Na2ClI (Amm2)

Na2ClI was derived from In2ClI (Amm2; itself made from InI by substitution) by replacing In by Na.

Structure relaxed by rev-vdW-DF2 in the program VASP. Also run on that structure: G0W0@PBEsol (VASP) and the hybrid HSE06@PBE (GPAW).

Computing times, on virtual CPUs of a shared server
Method | k-points | One run
rev-vdW-DF2 (VASP) | 7×7×7 | not given
HSE06@PBE (GPAW) | 4×4×4 | 1.9 min on 2 CPUs
G0W0@PBEsol (VASP) | 3×3×3 | not given
One run is the wall time to compute the 4-atom cell from scratch, at fixed geometry with those k-points, plus any analysis of its bands, orbitals and charges, which differs between methods.

The cell's proportions changed by 32% as it relaxed. A machine-learned potential finds that this structure, once disturbed, distorts and gains at least 35 meV per atom. The G0W0@PBEsol gap is rough, as its k-mesh is coarse. Spin-orbit coupling is left out of the properties listed below, though the crystal holds I. The formation energy's elemental references include the I2 molecule.

The crystal is orthorhombic (Amm2). Its primitive cell in extended XYZ format, in Å:
4
Lattice="0 -4.1972 0 2.0197 0 7.0078 -2.0197 0 7.0078" pbc="T T T"
Cl 0 -2.099 2.07
Na 0 0 8.553
Na 0 -2.099 4.709
I 0 0 12.699

Property | Method and value
Band gap (eV) | rev-vdW-DF2 gives 2.99, G0W0@PBEsol gives 5.28, HSE06@PBE gives 3.98
Formation energy (eV/atom) | rev-vdW-DF2 gives −1.643
Volume per atom (Å³) | rev-vdW-DF2 gives 29.70
Harmonic-mean electron mass (m_e) | rev-vdW-DF2 gives 0.348

In rev-vdW-DF2 the gap is indirect; the valence edge is mainly I p.